Computed properties of In2ScBN4 (Cm)

In2ScBN4 was modelled from Ga2AlBN4 (Cm; itself made from AlN by substitution) by replacing Al by Sc, then replacing Ga by In.

Structure relaxed by PBEsol in our DFT code. Also run on that structure: the hybrid HSEsol (our DFT code). Relaxed separately: the machine-learned potential MACE-MPA-0.

Computing times, on virtual CPUs of a shared Intel Xeon (Granite Rapids) server
Method | k-points | One run
PBEsol (our DFT code) | 8×8×5 | 1.7 min on 1 CPU
rSCAN (VASP) | 8×8×5 | not given
HSEsol (our DFT code) | 5×5×3 | 4.4 min on 1 CPU
MACE-MPA-0 | n/a | under 1 s on 1 CPU
One run is the wall time to compute the 8-atom cell from scratch, at fixed geometry with those k-points, plus any analysis of its bands, orbitals and charges, which differs between methods.

A machine-learned potential finds that this structure, once disturbed, distorts and gains at least 178 meV per atom.

Band gap (eV): PBEsol gives 0.65, HSEsol gives 1.52
Formation energy (eV/atom): PBEsol gives −0.371, MACE-MPA-0 gives −0.343
Volume per atom (Å³): PBEsol gives 12.47, MACE-MPA-0 gives 12.81
Harmonic-mean electron mass (m_e): PBEsol gives 0.164

In PBEsol the gap is direct; the valence edge is mainly N p. In Quantum ESPRESSO, PBEsol gives a formation energy of −0.413 eV/atom. Local-orbital LDA in the program CP2K disagrees on the formation energy, giving −0.617 eV/atom.

At 0 K, PBEsol finds it unstable, with imaginary vibration at the zone centre (down to 491i cm⁻¹).

data_In2ScBN4
_symmetry_space_group_name_H-M 'Cm'
_symmetry_Int_Tables_number 8
_cell_length_a 11.811
_cell_length_b 3.303
_cell_length_c 5.669
_cell_angle_alpha 90
_cell_angle_beta 115.54
_cell_angle_gamma 90
loop_
_atom_site_label
_atom_site_fract_x
_atom_site_fract_y
_atom_site_fract_z
B1 0.9903 0 0.6328
N1 0.0582 0 0.4518
N2 0.8462 0 0.4903
N3 0.5403 0 0.8285
N4 0.3048 0 0.9888
Sc1 0.7359 0 0.0749
In1 0.2644 0 0.596
In2 0.4998 0 0.1769